Co2Ag (I4/mcm)

This crystal was modelled from Co2Cu (I4/mcm; itself made from Al2Cu by substitution) by replacing Cu by Ag.

Method
PBEsol: plane-wave DFT (GPAW), gave the structure
PET-OMat-S: machine-learned potential, relaxed for itself
PW91: all-electron DFT (FLEUR), at the PBEsol geometry

Computing times, on virtual CPUs of a shared server
Method | k-points | One run
PBEsol (GPAW) | 11×11×11 | 2.8 min on 8 CPUs
PW91 (FLEUR) | 11×11×11 | not given
PET-OMat-S | n/a | under 1 s on 1 CPU
One run is the wall time to compute the 6-atom cell from scratch, at fixed geometry with those k-points, plus any analysis of its bands, orbitals and charges, which differs between methods.

A machine-learned potential finds that this structure, once disturbed, distorts and gains at least 451 meV per atom. The density of states is a broadened average over interpolated bands, and can be 20% or more from the value at the Fermi level itself. The spins were started parallel, and another order may lie lower.

Structure
The crystal is tetragonal, I4/mcm (No. 140), with a = 5.717 Å, c = 5.092 Å. Its sites are Co 8h (0.369, 0.131, 0); Ag 4a (0, 0, 1/4).

Properties
Property | PBEsol | PET-OMat-S | PW91
Formation energy (eV/atom) | 0.799 | 0.759 | n/a
Spin moment per atom (μB) | 1.17 | n/a | 1.14
Volume per atom (Å³) | 13.87 | 14.63 | n/a
Density of states at E_F (states/eV per atom) | 0.98 | n/a | 0.88

It has no band gap in PBEsol, and the states at the Fermi level are mainly Co d.

Stability
At 0 K, PET-OMat-S finds it unstable, with imaginary vibration at the zone centre (down to 90i cm⁻¹). In PBEsol it is unstable against its elements.